Relaxed structures: MgZn3Zr4Rh4

A uniaxial stress strained MgZn3Zr4Rh4 along [001]. Positive strain is tensile. The atoms and the rest of the lattice relaxed, so that the only stress is the imposed one.

MgZn3Zr4Rh4 (I4mm), relaxed in HSE12s:
{"group": "I4mm", "cell": {"a": 4.588, "c": 19.026}, "sites": [["Mg", "2a", 0, 0, 0.2123], ["Rh", "2a", 0, 0, 0.364], ["Rh", "2a", 0, 0, 0.8636], ["Rh", "4b", 0, 0.5, 0.1352], ["Zn", "2a", 0, 0, 0.714], ["Zn", "4b", 0, 0.5, 0.289], ["Zr", "2a", 0, 0, 0.0536], ["Zr", "2a", 0, 0, 0.5567], ["Zr", "4b", 0, 0.5, 0.4438]]}

MgZn3Zr4Rh4 (I4mm), -0.8% uniaxial strain along [001], relaxed in r2SCAN:
{"group": "I4mm", "cell": {"a": 4.628, "c": 18.637}, "sites": [["Mg", "2a", 0, 0, 0.2142], ["Rh", "2a", 0, 0, 0.3639], ["Rh", "2a", 0, 0, 0.8629], ["Rh", "4b", 0, 0.5, 0.1357], ["Zn", "2a", 0, 0, 0.716], ["Zn", "4b", 0, 0.5, 0.2871], ["Zr", "2a", 0, 0, 0.0536], ["Zr", "2a", 0, 0, 0.5569], ["Zr", "4b", 0, 0.5, 0.4435]]}

MgZn3Zr4Rh4 (I4mm), -0.8% uniaxial strain along [001], relaxed in PBEsol:
{"group": "I4mm", "cell": {"a": 4.603, "c": 18.418}, "sites": [["Mg", "2a", 0, 0, 0.2142], ["Rh", "2a", 0, 0, 0.3653], ["Rh", "2a", 0, 0, 0.8641], ["Rh", "4b", 0, 0.5, 0.1343], ["Zn", "2a", 0, 0, 0.7157], ["Zn", "4b", 0, 0.5, 0.2874], ["Zr", "2a", 0, 0, 0.0531], ["Zr", "2a", 0, 0, 0.5561], ["Zr", "4b", 0, 0.5, 0.4441]]}

MgZn3Zr4Rh4 (I4mm), -0.8% uniaxial strain along [001], relaxed in r2SCAN+rVV10:
{"group": "I4mm", "cell": {"a": 4.611, "c": 18.565}, "sites": [["Mg", "2a", 0, 0, 0.2143], ["Rh", "2a", 0, 0, 0.3637], ["Rh", "2a", 0, 0, 0.8627], ["Rh", "4b", 0, 0.5, 0.1359], ["Zn", "2a", 0, 0, 0.7161], ["Zn", "4b", 0, 0.5, 0.2869], ["Zr", "2a", 0, 0, 0.0536], ["Zr", "2a", 0, 0, 0.5568], ["Zr", "4b", 0, 0.5, 0.4435]]}

MgZn3Zr4Rh4 (I4mm), -0.8% uniaxial strain along [001], relaxed in HSE12s:
{"group": "I4mm", "cell": {"a": 4.6, "c": 18.873}, "sites": [["Mg", "2a", 0, 0, 0.2126], ["Rh", "2a", 0, 0, 0.3642], ["Rh", "2a", 0, 0, 0.8636], ["Rh", "4b", 0, 0.5, 0.1352], ["Zn", "2a", 0, 0, 0.7144], ["Zn", "4b", 0, 0.5, 0.2885], ["Zr", "2a", 0, 0, 0.0536], ["Zr", "2a", 0, 0, 0.5567], ["Zr", "4b", 0, 0.5, 0.4437]]}

MgZn3Zr4Rh4 (I4mm), -0.8% uniaxial strain along [001], relaxed in HSE06:
{"group": "I4mm", "cell": {"a": 4.609, "c": 18.797}, "sites": [["Mg", "2a", 0, 0, 0.2131], ["Rh", "2a", 0, 0, 0.3646], ["Rh", "2a", 0, 0, 0.8639], ["Rh", "4b", 0, 0.5, 0.1348], ["Zn", "2a", 0, 0, 0.7149], ["Zn", "4b", 0, 0.5, 0.2881], ["Zr", "2a", 0, 0, 0.0535], ["Zr", "2a", 0, 0, 0.5566], ["Zr", "4b", 0, 0.5, 0.4438]]}

MgZn3Zr4Rh4 (I4mm), -1.6% uniaxial strain along [001], relaxed in r2SCAN:
{"group": "I4mm", "cell": {"a": 4.64, "c": 18.486}, "sites": [["Mg", "2a", 0, 0, 0.2144], ["Rh", "2a", 0, 0, 0.3642], ["Rh", "2a", 0, 0, 0.8631], ["Rh", "4b", 0, 0.5, 0.1356], ["Zn", "2a", 0, 0, 0.7162], ["Zn", "4b", 0, 0.5, 0.2868], ["Zr", "2a", 0, 0, 0.0535], ["Zr", "2a", 0, 0, 0.5569], ["Zr", "4b", 0, 0.5, 0.4435]]}

MgZn3Zr4Rh4 (I4mm), -1.6% uniaxial strain along [001], relaxed in PBEsol:
{"group": "I4mm", "cell": {"a": 4.616, "c": 18.269}, "sites": [["Mg", "2a", 0, 0, 0.2144], ["Rh", "2a", 0, 0, 0.3655], ["Rh", "2a", 0, 0, 0.8642], ["Rh", "4b", 0, 0.5, 0.1342], ["Zn", "2a", 0, 0, 0.7159], ["Zn", "4b", 0, 0.5, 0.2871], ["Zr", "2a", 0, 0, 0.053], ["Zr", "2a", 0, 0, 0.5561], ["Zr", "4b", 0, 0.5, 0.4441]]}

MgZn3Zr4Rh4 (I4mm), -1.6% uniaxial strain along [001], relaxed in r2SCAN+rVV10:
{"group": "I4mm", "cell": {"a": 4.624, "c": 18.416}, "sites": [["Mg", "2a", 0, 0, 0.2145], ["Rh", "2a", 0, 0, 0.364], ["Rh", "2a", 0, 0, 0.8629], ["Rh", "4b", 0, 0.5, 0.1358], ["Zn", "2a", 0, 0, 0.7163], ["Zn", "4b", 0, 0.5, 0.2866], ["Zr", "2a", 0, 0, 0.0536], ["Zr", "2a", 0, 0, 0.5568], ["Zr", "4b", 0, 0.5, 0.4435]]}

MgZn3Zr4Rh4 (I4mm), -1.6% uniaxial strain along [001], relaxed in HSE12s:
{"group": "I4mm", "cell": {"a": 4.611, "c": 18.721}, "sites": [["Mg", "2a", 0, 0, 0.2129], ["Rh", "2a", 0, 0, 0.3644], ["Rh", "2a", 0, 0, 0.8637], ["Rh", "4b", 0, 0.5, 0.1352], ["Zn", "2a", 0, 0, 0.7148], ["Zn", "4b", 0, 0.5, 0.288], ["Zr", "2a", 0, 0, 0.0537], ["Zr", "2a", 0, 0, 0.5567], ["Zr", "4b", 0, 0.5, 0.4437]]}

MgZn3Zr4Rh4 (I4mm), -1.6% uniaxial strain along [001], relaxed in HSE06:
{"group": "I4mm", "cell": {"a": 4.621, "c": 18.645}, "sites": [["Mg", "2a", 0, 0, 0.2134], ["Rh", "2a", 0, 0, 0.3648], ["Rh", "2a", 0, 0, 0.864], ["Rh", "4b", 0, 0.5, 0.1348], ["Zn", "2a", 0, 0, 0.7153], ["Zn", "4b", 0, 0.5, 0.2876], ["Zr", "2a", 0, 0, 0.0535], ["Zr", "2a", 0, 0, 0.5566], ["Zr", "4b", 0, 0.5, 0.4438]]}

MgZn3Zr4Rh4 (I4mm), -2.4% uniaxial strain along [001], relaxed in r2SCAN:
{"group": "I4mm", "cell": {"a": 4.653, "c": 18.336}, "sites": [["Mg", "2a", 0, 0, 0.2146], ["Rh", "2a", 0, 0, 0.3645], ["Rh", "2a", 0, 0, 0.8633], ["Rh", "4b", 0, 0.5, 0.1354], ["Zn", "2a", 0, 0, 0.7165], ["Zn", "4b", 0, 0.5, 0.2864], ["Zr", "2a", 0, 0, 0.0535], ["Zr", "2a", 0, 0, 0.5569], ["Zr", "4b", 0, 0.5, 0.4435]]}

MgZn3Zr4Rh4 (I4mm), -2.4% uniaxial strain along [001], relaxed in PBEsol:
{"group": "I4mm", "cell": {"a": 4.628, "c": 18.121}, "sites": [["Mg", "2a", 0, 0, 0.2146], ["Rh", "2a", 0, 0, 0.3658], ["Rh", "2a", 0, 0, 0.8644], ["Rh", "4b", 0, 0.5, 0.1341], ["Zn", "2a", 0, 0, 0.7161], ["Zn", "4b", 0, 0.5, 0.2868], ["Zr", "2a", 0, 0, 0.0529], ["Zr", "2a", 0, 0, 0.5561], ["Zr", "4b", 0, 0.5, 0.4442]]}

MgZn3Zr4Rh4 (I4mm), -2.4% uniaxial strain along [001], relaxed in r2SCAN+rVV10:
{"group": "I4mm", "cell": {"a": 4.636, "c": 18.266}, "sites": [["Mg", "2a", 0, 0, 0.2147], ["Rh", "2a", 0, 0, 0.3644], ["Rh", "2a", 0, 0, 0.8631], ["Rh", "4b", 0, 0.5, 0.1356], ["Zn", "2a", 0, 0, 0.7165], ["Zn", "4b", 0, 0.5, 0.2863], ["Zr", "2a", 0, 0, 0.0535], ["Zr", "2a", 0, 0, 0.5568], ["Zr", "4b", 0, 0.5, 0.4436]]}

MgZn3Zr4Rh4 (I4mm), -2.4% uniaxial strain along [001], relaxed in HSE12s:
{"group": "I4mm", "cell": {"a": 4.623, "c": 18.569}, "sites": [["Mg", "2a", 0, 0, 0.2132], ["Rh", "2a", 0, 0, 0.3646], ["Rh", "2a", 0, 0, 0.8638], ["Rh", "4b", 0, 0.5, 0.1351], ["Zn", "2a", 0, 0, 0.7152], ["Zn", "4b", 0, 0.5, 0.2876], ["Zr", "2a", 0, 0, 0.0537], ["Zr", "2a", 0, 0, 0.5568], ["Zr", "4b", 0, 0.5, 0.4437]]}

MgZn3Zr4Rh4 (I4mm), -2.4% uniaxial strain along [001], relaxed in HSE06:
{"group": "I4mm", "cell": {"a": 4.633, "c": 18.493}, "sites": [["Mg", "2a", 0, 0, 0.2136], ["Rh", "2a", 0, 0, 0.3651], ["Rh", "2a", 0, 0, 0.8642], ["Rh", "4b", 0, 0.5, 0.1347], ["Zn", "2a", 0, 0, 0.7156], ["Zn", "4b", 0, 0.5, 0.2872], ["Zr", "2a", 0, 0, 0.0535], ["Zr", "2a", 0, 0, 0.5567], ["Zr", "4b", 0, 0.5, 0.4438]]}

MgZn3Zr4Rh4 (I4mm), -2.4% uniaxial strain along [001], other dimensions held, relaxed in r2SCAN:
{"group": "I4mm", "cell": {"a": 4.615, "c": 18.336}, "sites": [["Mg", "2a", 0, 0, 0.2145], ["Rh", "2a", 0, 0, 0.3641], ["Rh", "2a", 0, 0, 0.863], ["Rh", "4b", 0, 0.5, 0.1358], ["Zn", "2a", 0, 0, 0.7163], ["Zn", "4b", 0, 0.5, 0.2865], ["Zr", "2a", 0, 0, 0.0534], ["Zr", "2a", 0, 0, 0.5566], ["Zr", "4b", 0, 0.5, 0.4437]]}

MgZn3Zr4Rh4 (I4mm), -2.4% uniaxial strain along [001], other dimensions held, relaxed in PBEsol:
{"group": "I4mm", "cell": {"a": 4.592, "c": 18.121}, "sites": [["Mg", "2a", 0, 0, 0.2145], ["Rh", "2a", 0, 0, 0.3654], ["Rh", "2a", 0, 0, 0.8641], ["Rh", "4b", 0, 0.5, 0.1344], ["Zn", "2a", 0, 0, 0.716], ["Zn", "4b", 0, 0.5, 0.2868], ["Zr", "2a", 0, 0, 0.0529], ["Zr", "2a", 0, 0, 0.5559], ["Zr", "4b", 0, 0.5, 0.4443]]}

MgZn3Zr4Rh4 (I4mm), -2.4% uniaxial strain along [001], other dimensions held, relaxed in r2SCAN+rVV10:
{"group": "I4mm", "cell": {"a": 4.599, "c": 18.266}, "sites": [["Mg", "2a", 0, 0, 0.2146], ["Rh", "2a", 0, 0, 0.364], ["Rh", "2a", 0, 0, 0.8629], ["Rh", "4b", 0, 0.5, 0.1359], ["Zn", "2a", 0, 0, 0.7164], ["Zn", "4b", 0, 0.5, 0.2864], ["Zr", "2a", 0, 0, 0.0534], ["Zr", "2a", 0, 0, 0.5566], ["Zr", "4b", 0, 0.5, 0.4438]]}

MgZn3Zr4Rh4 (I4mm), -2.4% uniaxial strain along [001], other dimensions held, relaxed in HSE12s:
{"group": "I4mm", "cell": {"a": 4.588, "c": 18.569}, "sites": [["Mg", "2a", 0, 0, 0.2131], ["Rh", "2a", 0, 0, 0.3642], ["Rh", "2a", 0, 0, 0.8635], ["Rh", "4b", 0, 0.5, 0.1355], ["Zn", "2a", 0, 0, 0.7151], ["Zn", "4b", 0, 0.5, 0.2876], ["Zr", "2a", 0, 0, 0.0536], ["Zr", "2a", 0, 0, 0.5566], ["Zr", "4b", 0, 0.5, 0.4438]]}

MgZn3Zr4Rh4 (I4mm), -2.4% uniaxial strain along [001], other dimensions held, relaxed in HSE06:
{"group": "I4mm", "cell": {"a": 4.598, "c": 18.493}, "sites": [["Mg", "2a", 0, 0, 0.2136], ["Rh", "2a", 0, 0, 0.3647], ["Rh", "2a", 0, 0, 0.8639], ["Rh", "4b", 0, 0.5, 0.1351], ["Zn", "2a", 0, 0, 0.7155], ["Zn", "4b", 0, 0.5, 0.2873], ["Zr", "2a", 0, 0, 0.0534], ["Zr", "2a", 0, 0, 0.5565], ["Zr", "4b", 0, 0.5, 0.4439]]}
